Relaxed structures: CoAgCu2Al6

In CoAgCu2Al6, one Cu atom in 6 (next to 3 Ag and 8 Al) was replaced by Mg, Cd or Pt. All runs used one cell of 30 atoms, in which the atoms and the lattice relaxed.

Mg substituting for Cu (next to 3 Ag and 8 Al) in CoAgCu2Al6 (P3m1), 1 in 6, relaxed in PBEsol (VASP):
{"group": "P31m", "cell": {"a": 7.235, "c": 10.119}, "sites": [["Ag", "3c", 0, 0.3222, 0.9203], ["Al", "1a", 0, 0, 0.3361], ["Al", "1a", 0, 0, 0.8028], ["Al", "2b", "1/3", "2/3", 0.3353], ["Al", "2b", "1/3", "2/3", 0.8164], ["Al", "3c", 0, 0.3355, 0.6628], ["Al", "3c", 0, 0.3482, 0.1984], ["Al", "3c", 0, 0.6476, 0.0135], ["Al", "3c", 0, 0.6664, 0.4717], ["Co", "3c", 0, 0.3344, 0.4307], ["Cu", "1a", 0, 0, 0.5694], ["Cu", "2b", "1/3", "2/3", 0.0858], ["Cu", "2b", "1/3", "2/3", 0.5744], ["Mg", "1a", 0, 0, 0.0755]]}

Cd substituting for Cu (next to 3 Ag and 8 Al) in CoAgCu2Al6 (P3m1), 1 in 6, relaxed in PBEsol (VASP):
{"group": "P31m", "cell": {"a": 7.229, "c": 10.135}, "sites": [["Ag", "3c", 0, 0.3262, 0.9175], ["Al", "1a", 0, 0, 0.3389], ["Al", "1a", 0, 0, 0.8042], ["Al", "2b", "1/3", "2/3", 0.335], ["Al", "2b", "1/3", "2/3", 0.8154], ["Al", "3c", 0, 0.335, 0.662], ["Al", "3c", 0, 0.3513, 0.1982], ["Al", "3c", 0, 0.6497, 0.0155], ["Al", "3c", 0, 0.6663, 0.4711], ["Cd", "1a", 0, 0, 0.084], ["Co", "3c", 0, 0.3339, 0.4302], ["Cu", "1a", 0, 0, 0.5709], ["Cu", "2b", "1/3", "2/3", 0.0851], ["Cu", "2b", "1/3", "2/3", 0.5737]]}

Pt substituting for Cu (next to 3 Ag and 8 Al) in CoAgCu2Al6 (P3m1), 1 in 6, relaxed in PBEsol (VASP):
{"group": "P31m", "cell": {"a": 7.185, "c": 10.066}, "sites": [["Ag", "3c", 0, 0.3367, 0.9193], ["Al", "1a", 0, 0, 0.3319], ["Al", "1a", 0, 0, 0.8135], ["Al", "2b", "1/3", "2/3", 0.3287], ["Al", "2b", "1/3", "2/3", 0.8134], ["Al", "3c", 0, 0.3335, 0.1947], ["Al", "3c", 0, 0.3337, 0.662], ["Al", "3c", 0, 0.6624, 0.0315], ["Al", "3c", 0, 0.6671, 0.4699], ["Co", "3c", 0, 0.3342, 0.4291], ["Cu", "1a", 0, 0, 0.5717], ["Cu", "2b", "1/3", "2/3", 0.079], ["Cu", "2b", "1/3", "2/3", 0.5703], ["Pt", "1a", 0, 0, 0.0806]]}

Pt substituting for Cu (next to 3 Ag and 8 Al) in CoAgCu2Al6 (P3m1), 1 in 6, relaxed in r2SCAN (GPAW):
{"group": "P31m", "cell": {"a": 7.202, "c": 10.107}, "sites": [["Ag", "3c", 0, 0.337, 0.9181], ["Al", "1a", 0, 0, 0.3322], ["Al", "1a", 0, 0, 0.8132], ["Al", "2b", "1/3", "2/3", 0.3296], ["Al", "2b", "1/3", "2/3", 0.8132], ["Al", "3c", 0, 0.3336, 0.6616], ["Al", "3c", 0, 0.3341, 0.1948], ["Al", "3c", 0, 0.6627, 0.0319], ["Al", "3c", 0, 0.6671, 0.469], ["Co", "3c", 0, 0.3344, 0.429], ["Cu", "1a", 0, 0, 0.5721], ["Cu", "2b", "1/3", "2/3", 0.08], ["Cu", "2b", "1/3", "2/3", 0.571], ["Pt", "1a", 0, 0, 0.0817]]}
